Orthorhombic TiPd2Ag from first principles

The starting structure is that of TiNi2Cu (Pmmn), with Cu replaced by Ag and Ni replaced by Pd.

How was it computed?
The geometry is from PBE (VASP, 450 eV cutoff) under symmetry constraints. Values from the machine-learned potential MACE-MPA-0 follow a separate relaxation.

Computing times, on virtual CPUs of a shared server
Method | k-points | One run
PBE (VASP) | 8×6×7 | 3.4 min on 2 CPUs
MACE-MPA-0 | n/a | under 1 s on 1 CPU
One run is the wall time to compute the 8-atom cell from scratch, at fixed geometry with those k-points, plus any analysis of its bands, orbitals and charges, which differs between methods.

The density of states is a broadened average over interpolated bands, and can be 20% or more from the value at the Fermi level itself.

Where are the atoms?
Orthorhombic, Pmmn (No. 59, origin choice 1), with a = 4.619 Å, b = 5.669 Å, c = 4.823 Å
Ti 2a (0, 0, 0.677)
Pd 4e (0, 0.250, 0.179)
Ag 2b (1/2, 0, 0.323)

What is known of its stability?
At 0 K, PBE finds no imaginary vibration at the zone centre.

What does the calculation predict?
Property | PBE | MACE-MPA-0
Formation energy (eV/atom) | −0.408 | −0.415
Volume per atom (Å³) | 15.78 | 15.85
Bulk modulus (GPa) | n/a | 147
Density of states at E_F (states/eV per atom) | 0.62 | n/a
Highest phonon at Γ (cm⁻¹) | 216 | 216

It has no band gap in PBE, and the states at the Fermi level are mainly Ti d and Pd d.